Relaxed structures: KCl

In KCl, every K atom was replaced by Rb, Ag or Cs. Each began in the structure of KCl, and the atoms and the lattice relaxed within its symmetry.

RbCl (Fm-3m), held on the lattice of KCl, relaxed in PBEsol (GPAW):
{"group": "Fm-3m", "cell": {"a": 6.217}, "sites": [["Cl", "4b", 0, 0, 0.5], ["Rb", "4a", 0, 0, 0]]}
